Computed properties of Mo2CoPt5 (Amm2)

This crystal was built from MoCo3 (P63/mmc) by replacing 83.3% of the Co by Pt in an ordered pattern.

How was it computed?
Structure relaxed by r2SCAN in a DFT program. Relaxed separately: PBEsol and the machine-learned potential SevenNet-0.

Computing times, on virtual CPUs of a shared AMD EPYC server
Method | k-points | One run
r2SCAN | 9×9×10 | 2.6 min on 4 CPUs
PBEsol | 9×9×10 | 2.3 min on 2 CPUs
SevenNet-0 | n/a | under 1 s on 1 CPU
PBEsol+DMFT (w2dynamics) | 8×8×8 | not given
One run is the wall time to compute the 8-atom cell from scratch, at fixed geometry with those k-points, plus any analysis of its bands, orbitals and charges, which differs between methods. DMFT's k-points and times are for primitive cells, which can have fewer atoms, and one run covers its bands and all the iterations of its loop.

r2SCAN tends to overstate a metal's moments. Bulk Mo2CoPt5 was computed with parallel spins. At its relaxed geometry under PBEsol, the lower of two antiparallel starts ends within 15 meV per magnetic atom, so the true order is left open. That test may not hold for r2SCAN, which finds much larger moments.

Where are the atoms?
The crystal is orthorhombic (Amm2). Its primitive cell in POSCAR format:
Mo2CoPt5
1.0
5.4737 0 0
-2.7369 4.8031 0
0 0 4.5032
Pt Co Mo
5 1 2
Direct
0.8298 0.6596 0.25
0.1735 0.8287 0.75
0.8433 0.1785 0.25
0.3352 0.1785 0.25
0.6552 0.8287 0.75
0.1623 0.3246 0.75
0.3319 0.6638 0.25
0.6688 0.3375 0.75

What is known of its stability?
At 0 K, r2SCAN finds no imaginary vibration at the zone centre. Its r2SCAN energy of mixing from MoCo3 and MoPt3 in the P63/mmc structure is −11 meV/atom.

What does the calculation predict?
Method | Formation energy (eV/atom) | Spin moment per atom (μB) | Volume per atom (Å³) | Bulk modulus (GPa)
r2SCAN | −0.202 | 0.33 | 14.80 | n/a
PBEsol | −0.211 | 0.08 | 14.46 | 288
SevenNet-0 | −0.331 | n/a | 15.10 | 239

It has no band gap in r2SCAN, and the states at the Fermi level are mainly Mo d and Pt d. Dynamical mean-field theory (PBEsol+DMFT in w2dynamics; U = 7.3 eV and J = 0.88 eV on Co d; U = 3.2 eV and J = 0.53 eV on Mo d) describes the paramagnet at 600 K. Such results depend on U and J. The paramagnet is a Fermi liquid. It has a mass enhancement of 1.6 and unscreened d moments of up to 0.9 μB.